Relaxed structures: Mo2S3Se

Sheets with different numbers of (001) layers were taken from layered Mo2S3Se, stacked as in the bulk. Indices refer to the conventional cell of the ordered crystal (Pmc21). On the hexagonal axes of the simpler crystal in which S and Se aren't told apart, (001) is of the type {0001}. Each sheet stands free in vacuum, and its atoms and in-plane lattice relaxed.

Mo2S3Se (Pmc21), relaxed in HSE06+D3 (VASP):
{"group": "Pmc2_1", "cell": {"a": 3.166, "b": 5.477, "c": 12.649}, "sites": [["Mo", "2a", 0, 0.3348, 0.7479], ["Mo", "2b", 0.5, 0.17, 0.2476], ["S", "2a", 0, 0.334, 0.3691], ["S", "2a", 0, 0.3344, 0.1256], ["S", "2b", 0.5, 0.166, 0.6277], ["Se", "2b", 0.5, 0.1655, 0.8821]]}

Mo2S3Se (Pmc21), relaxed in r2SCAN+D3(BJ)-ATM (our DFT code):
{"group": "Pmc2_1", "cell": {"a": 3.206, "b": 5.548, "c": 12.693}, "sites": [["Mo", "2a", 0, 0.3347, 0.7479], ["Mo", "2b", 0.5, 0.1705, 0.2476], ["S", "2a", 0, 0.3344, 0.3692], ["S", "2a", 0, 0.3347, 0.1255], ["S", "2b", 0.5, 0.1656, 0.6278], ["Se", "2b", 0.5, 0.1651, 0.882]]}

A sheet of Mo2S3Se (Pmc21), 1 layer, relaxed in HSE06+D3 (VASP):
6
Lattice="5.4812 0 0 0 3.1682 0 0 0 16.3111" pbc="T T F"
Se 4.574 1.584 6.532
S 1.832 0 6.701
Mo 3.646 0 8.234
Mo 0.932 1.584 8.236
S 1.831 0 9.784
S 4.574 1.584 9.755

A sheet of Mo2S3Se (Pmc21), 1 layer, relaxed in rVV10 (our DFT code):
6
Lattice="5.6183 0 0 0 3.2469 0 0 0 16.3111" pbc="T T F"
Se 4.689 1.623 6.497
S 1.878 0 6.676
Mo 3.736 0 8.236
Mo 0.957 1.623 8.238
S 1.876 0 9.814
S 4.689 1.623 9.78

A sheet of Mo2S3Se (Pmc21), 1 layer, relaxed in r2SCAN+D3(BJ) (our DFT code):
6
Lattice="5.5454 0 0 0 3.2042 0 0 0 16.3111" pbc="T T F"
Se 4.628 1.602 6.528
S 1.853 0 6.696
Mo 3.688 0 8.234
Mo 0.944 1.602 8.236
S 1.852 0 9.79
S 4.627 1.602 9.758

A sheet of Mo2S3Se (Pmc21), 1 layer, relaxed in r2SCAN+D3(BJ)-ATM (our DFT code):
6
Lattice="5.5468 0 0 0 3.205 0 0 0 16.3111" pbc="T T F"
Se 4.629 1.603 6.529
S 1.854 0 6.696
Mo 3.689 0 8.234
Mo 0.944 1.603 8.236
S 1.853 0 9.789
S 4.629 1.603 9.757

A sheet of Mo2S3Se (Pmc21), 2 layers, relaxed in HSE06+D3 (VASP):
12
Lattice="5.479 0 0 0 3.167 0 0 0 22.6319" pbc="T T F"
Se 4.574 1.583 6.502
S 1.832 0 6.671
Mo 3.646 0 8.203
Mo 0.933 1.583 8.207
S 4.571 1.583 9.725
S 1.834 0 9.752
Se 0.906 1.583 12.886
S 3.647 0 13.05
Mo 1.834 0 14.585
Mo 4.545 1.583 14.586
S 3.648 0 16.134
S 0.906 1.583 16.106

A sheet of Mo2S3Se (Pmc21), 2 layers, relaxed in rVV10 (our DFT code):
12
Lattice="5.6204 0 0 0 3.2481 0 0 0 22.6319" pbc="T T F"
Se 4.692 1.624 6.488
S 1.879 0 6.667
Mo 3.739 0 8.226
Mo 0.958 1.624 8.229
S 1.881 0 9.803
S 4.689 1.624 9.773
Se 0.929 1.624 12.831
S 3.74 0 13.002
Mo 1.883 0 14.567
Mo 4.661 1.624 14.567
S 3.743 0 16.143
S 0.928 1.624 16.11

A sheet of Mo2S3Se (Pmc21), 2 layers, relaxed in r2SCAN+D3(BJ) (our DFT code):
12
Lattice="5.5431 0 0 0 3.2029 0 0 0 22.6319" pbc="T T F"
Se 4.627 1.601 6.54
S 1.852 0 6.708
Mo 3.687 0 8.245
Mo 0.943 1.601 8.249
S 1.854 0 9.8
S 4.623 1.601 9.771
Se 0.917 1.601 12.842
S 3.69 0 13.001
Mo 1.857 0 14.543
Mo 4.599 1.601 14.544
S 3.692 0 16.098
S 0.917 1.601 16.067

A sheet of Mo2S3Se (Pmc21), 2 layers, relaxed in r2SCAN+D3(BJ)-ATM (our DFT code):
12
Lattice="5.5475 0 0 0 3.2054 0 0 0 22.6319" pbc="T T F"
Se 4.632 1.603 6.508
S 1.855 0 6.677
Mo 3.692 0 8.212
Mo 0.946 1.603 8.216
S 4.629 1.603 9.738
S 1.857 0 9.768
Se 0.916 1.603 12.874
S 3.691 0 13.034
Mo 1.857 0 14.575
Mo 4.6 1.603 14.576
S 3.693 0 16.13
S 0.916 1.603 16.099

A sheet of Mo2S3Se (Pmc21), 3 layers, relaxed in HSE06+D3 (VASP):
18
Lattice="5.4781 0 0 0 3.1663 0 0 0 28.9526" pbc="T T F"
Se 4.573 1.583 6.485
S 1.832 0 6.654
Mo 3.646 0 8.187
Mo 0.933 1.583 8.19
S 1.834 0 9.736
S 4.57 1.583 9.709
Se 0.904 1.583 12.857
S 3.646 0 13.021
Mo 1.832 0 14.555
Mo 4.544 1.583 14.558
S 3.644 0 16.103
S 0.907 1.583 16.076
Se 4.572 1.583 19.223
S 1.832 0 19.386
Mo 3.645 0 20.921
Mo 0.933 1.583 20.922
S 4.572 1.583 22.443
S 1.831 0 22.471

A sheet of Mo2S3Se (Pmc21), 3 layers, relaxed in rVV10 (our DFT code):
18
Lattice="5.6212 0 0 0 3.2486 0 0 0 28.9526" pbc="T T F"
Se 4.693 1.624 6.484
S 1.879 0 6.664
Mo 3.74 0 8.222
Mo 0.958 1.624 8.225
S 1.882 0 9.8
S 4.689 1.624 9.769
Se 0.929 1.624 12.822
S 3.743 0 12.993
Mo 1.883 0 14.557
Mo 4.663 1.624 14.558
S 3.741 0 16.133
S 0.932 1.624 16.103
Se 4.69 1.624 19.156
S 1.878 0 19.326
Mo 3.736 0 20.892
Mo 0.958 1.624 20.891
S 4.691 1.624 22.435
S 1.876 0 22.467

A sheet of Mo2S3Se (Pmc21), 3 layers, relaxed in r2SCAN+D3(BJ) (our DFT code):
18
Lattice="5.5417 0 0 0 3.2021 0 0 0 28.9526" pbc="T T F"
Se 4.625 1.601 6.558
S 1.851 0 6.726
Mo 3.686 0 8.263
Mo 0.943 1.601 8.267
S 1.854 0 9.818
S 4.622 1.601 9.789
Se 0.918 1.601 12.854
S 3.692 0 13.014
Mo 1.858 0 14.554
Mo 4.6 1.601 14.557
S 3.69 0 16.108
S 0.921 1.601 16.08
Se 4.623 1.601 19.144
S 1.851 0 19.303
Mo 3.683 0 20.846
Mo 0.943 1.601 20.846
S 1.849 0 22.4
S 4.624 1.601 22.37

A sheet of Mo2S3Se (Pmc21), 3 layers, relaxed in r2SCAN+D3(BJ)-ATM (our DFT code):
18
Lattice="5.548 0 0 0 3.2057 0 0 0 28.9526" pbc="T T F"
Se 4.629 1.603 6.491
S 1.852 0 6.659
Mo 3.689 0 8.195
Mo 0.943 1.603 8.198
S 1.855 0 9.75
S 4.626 1.603 9.72
Se 0.919 1.603 12.853
S 3.696 0 13.015
Mo 1.86 0 14.554
Mo 4.605 1.603 14.557
S 3.694 0 16.108
S 0.922 1.603 16.08
Se 4.629 1.603 19.212
S 1.854 0 19.373
Mo 3.689 0 20.914
Mo 0.945 1.603 20.914
S 4.63 1.603 22.437
S 1.852 0 22.468

A sheet of Mo2S3Se (Pmc21), 4 layers, relaxed in HSE06+D3 (VASP):
24
Lattice="5.4783 0 0 0 3.1664 0 0 0 35.2734" pbc="T T F"
Se 4.575 1.583 6.499
S 1.833 0 6.669
Mo 3.647 0 8.2
Mo 0.934 1.583 8.204
S 1.835 0 9.75
S 4.571 1.583 9.722
Se 0.906 1.583 12.855
S 3.648 0 13.018
Mo 1.834 0 14.552
Mo 4.546 1.583 14.555
S 3.646 0 16.099
S 0.908 1.583 16.073
Se 4.572 1.583 19.181
S 1.831 0 19.344
Mo 3.644 0 20.878
Mo 0.932 1.583 20.881
S 1.832 0 22.425
S 4.57 1.583 22.399
Se 0.904 1.583 25.53
S 3.645 0 25.693
Mo 1.832 0 27.228
Mo 4.543 1.583 27.229
S 0.904 1.583 28.749
S 3.646 0 28.777

A sheet of Mo2S3Se (Pmc21), 4 layers, relaxed in rVV10 (our DFT code):
24
Lattice="5.6214 0 0 0 3.2487 0 0 0 35.2734" pbc="T T F"
Se 4.694 1.624 6.481
S 1.88 0 6.661
Mo 3.74 0 8.219
Mo 0.959 1.624 8.223
S 1.882 0 9.797
S 4.69 1.624 9.766
Se 0.93 1.624 12.818
S 3.744 0 12.989
Mo 1.884 0 14.553
Mo 4.664 1.624 14.555
S 3.742 0 16.129
S 0.933 1.624 16.099
Se 4.691 1.624 19.147
S 1.878 0 19.317
Mo 3.737 0 20.882
Mo 0.957 1.624 20.883
S 4.688 1.624 22.428
S 1.879 0 22.457
Se 0.929 1.624 25.479
S 3.741 0 25.649
Mo 1.883 0 27.215
Mo 4.661 1.624 27.214
S 3.743 0 28.791
S 0.928 1.624 28.758

A sheet of Mo2S3Se (Pmc21), 4 layers, relaxed in r2SCAN+D3(BJ) (our DFT code):
24
Lattice="5.5411 0 0 0 3.2017 0 0 0 35.2734" pbc="T T F"
Se 4.625 1.601 6.568
S 1.852 0 6.737
Mo 3.686 0 8.274
Mo 0.943 1.601 8.277
S 1.854 0 9.829
S 4.622 1.601 9.8
Se 0.919 1.601 12.868
S 3.692 0 13.028
Mo 1.859 0 14.568
Mo 4.6 1.601 14.571
S 3.69 0 16.122
S 0.922 1.601 16.094
Se 4.622 1.601 19.16
S 1.849 0 19.32
Mo 3.682 0 20.861
Mo 0.941 1.601 20.863
S 1.85 0 22.414
S 4.619 1.601 22.387
Se 0.917 1.601 25.454
S 3.688 0 25.613
Mo 1.856 0 27.156
Mo 4.596 1.601 27.156
S 3.69 0 28.711
S 0.916 1.601 28.68

A sheet of Mo2S3Se (Pmc21), 4 layers, relaxed in r2SCAN+D3(BJ)-ATM (our DFT code):
24
Lattice="5.5476 0 0 0 3.2055 0 0 0 35.2734" pbc="T T F"
Se 4.633 1.603 6.454
S 1.856 0 6.622
Mo 3.692 0 8.158
Mo 0.946 1.603 8.162
S 1.858 0 9.713
S 4.63 1.603 9.683
Se 0.919 1.603 12.826
S 3.695 0 12.988
Mo 1.86 0 14.528
Mo 4.604 1.603 14.53
S 3.694 0 16.082
S 0.921 1.603 16.053
Se 4.628 1.603 19.199
S 1.852 0 19.361
Mo 3.687 0 20.901
Mo 0.943 1.603 20.904
S 4.626 1.603 22.426
S 1.853 0 22.455
Se 0.916 1.603 25.57
S 3.691 0 25.731
Mo 1.857 0 27.272
Mo 4.6 1.603 27.272
S 3.693 0 28.826
S 0.915 1.603 28.795
